Tetragonal Zr4HfRu from first principles

This crystal was derived from Sc4HfRu (P4/mmm) by replacing Sc by Zr.

We optimised the atoms and lattice with plane-wave r2SCAN in our DFT code, keeping the symmetry. For comparison we relaxed it with the hybrid HSE06 (our DFT code).

Computing times, on virtual CPUs of a shared AMD EPYC server
Method | k-points | One run
r2SCAN (our DFT code) | 13×13×3 | 37 s on 1 CPU
r2SCAN+rVV10 (our DFT code) | 13×13×3 | 27 s on 1 CPU
TM (VASP) | 13×13×3 | not given
HSE06 (our DFT code) | 11×11×3 | 37 s on 6 CPUs
One run is the wall time to compute the 6-atom cell from scratch, at fixed geometry with those k-points, plus any analysis of its bands, orbitals and charges, which differs between methods.

The plasma energy is the unscreened one, from the bands' slopes on the Fermi surface, which was sampled on a fine grid of its own, and not on the k-mesh. It is not the plasmon's energy, which is shifted by transitions between bands. Among metals that have been measured, Drude fits to optical data mostly come within 10% of such values for simple and noble metals. They are up to about 40% lower for transition metals and their compounds, and lower still for strongly correlated ones. The mean over directions is a root mean square, and can be far from the value in any one direction: here the values in the basal plane and along c differ by a factor of up to 2.0. Spin-orbit coupling can matter with Hf: in tests on metals with 5d elements, it lowered the plasma energy by 5% typically and 17% at most. The resistivity is only the part that phonons cause in a perfect, ordered crystal, by the Boltzmann equation with harmonic phonons and no thermal expansion. In tests, half of 74 compounds measured 1.1 to 2 times r2SCAN's value, or 1.2 to 2.1 times PBEsol's, in part from their defects. A quarter measured more, carbides often several times as much, and a few about a third less than was computed. Spin-orbit coupling is left out, and can matter with Hf: in tests with Ta, W, Re, Ir and Pt, leaving it out put the resistivity 4 to 36% low. With a mean free path under about 3 nm a real metal's resistivity begins to saturate. That is left out, and may be why PBEsol puts titanium's and vanadium's about 25% high. Vanadium's is 60% high in r2SCAN, which makes its coupling too strong. The mean over directions is the inverse of the mean conductivity, and is near a polycrystal's value. HSE06 tends to make a metal's bands too wide and its moments too large, so a GGA is often nearer to measurement.

data_Zr4HfRu
_symmetry_space_group_name_H-M 'P4/mmm'
_symmetry_Int_Tables_number 123
_cell_length_a 3.263
_cell_length_b 3.263
_cell_length_c 11.878
_cell_angle_alpha 90
_cell_angle_beta 90
_cell_angle_gamma 90
loop_
_atom_site_label
_atom_site_fract_x
_atom_site_fract_y
_atom_site_fract_z
Zr1 0 0 0.3637
Zr2 0.5 0.5 0.1825
Ru1 0.5 0.5 0.5
Hf1 0 0 0

At 0 K, r2SCAN finds no imaginary vibration in a supercell of 192 atoms.

Property | r2SCAN | HSE06
Formation energy (eV/atom) | −0.199 | −0.223
Volume per atom (Å³) | 21.07 | 21.12
Resistivity from phonons at 300 K (mean over directions), in μΩ cm | 40.4 | n/a
Drude plasma energy (mean over directions), in eV | 4.37 | n/a

It has no band gap in r2SCAN. It has none in HSE06 either.